Relaxed structures: CuInSn

The In and Sn atoms of CuInSn were arranged in different patterns on the sites that they share. All patterns used one cell of 12 atoms with 8 of these sites, and the atoms and the lattice relaxed.

CuInSn (P42/mmc), relaxed in r2SCAN (VASP):
{"group": "P4_2/mmc", "cell": {"a": 4.49, "c": 6.367}, "sites": [["Cu", "2c", 0, 0.5, 0], ["In", "2e", 0, 0, 0.25], ["Sn", "2f", 0.5, 0.5, 0.25]]}

CuInSn (P42/mmc), relaxed in PBEsol (Quantum ESPRESSO):
{"group": "P4_2/mmc", "cell": {"a": 4.453, "c": 6.315}, "sites": [["Cu", "2c", 0, 0.5, 0], ["In", "2e", 0, 0, 0.25], ["Sn", "2f", 0.5, 0.5, 0.25]]}

CuInSn (I-4m2), relaxed in r2SCAN (VASP):
{"group": "I-4m2", "cell": {"a": 4.496, "c": 6.327}, "sites": [["Cu", "2d", 0, 0.5, 0.75], ["In", "2b", 0, 0, 0.5], ["Sn", "2a", 0, 0, 0]]}

CuInSn (I-4m2), relaxed in PBEsol (Quantum ESPRESSO):
{"group": "I-4m2", "cell": {"a": 4.459, "c": 6.281}, "sites": [["Cu", "2d", 0, 0.5, 0.75], ["In", "2b", 0, 0, 0.5], ["Sn", "2a", 0, 0, 0]]}

CuInSn (Fmm2), relaxed in PBEsol (Quantum ESPRESSO):
{"group": "Fmm2", "cell": {"a": 8.916, "b": 8.947, "c": 12.545}, "sites": [["Cu", "8c", 0, 0.2496, 0.4994], ["Cu", "8d", 0.2457, 0, 0.7506], ["In", "4a", 0, 0, 0.1273], ["In", "4a", 0, 0, 0.3726], ["In", "8b", 0.25, 0.25, 0.1251], ["Sn", "4a", 0, 0, 0.6226], ["Sn", "4a", 0, 0, 0.8779], ["Sn", "8b", 0.25, 0.25, 0.3747]]}

CuInSn (P4/nmm), relaxed in r2SCAN (VASP):
{"group": "P4/nmm", "origin": 2, "cell": {"a": 4.507, "c": 6.326}, "sites": [["Cu", "2c", 0.25, 0.25, 0.7471], ["In", "2a", 0.25, 0.75, 0], ["Sn", "2b", 0.25, 0.75, 0.5]]}

CuInSn (P4/nmm), relaxed in PBEsol (Quantum ESPRESSO):
{"group": "P4/nmm", "origin": 2, "cell": {"a": 4.472, "c": 6.269}, "sites": [["Cu", "2c", 0.25, 0.25, 0.7478], ["In", "2a", 0.25, 0.75, 0], ["Sn", "2b", 0.25, 0.75, 0.5]]}
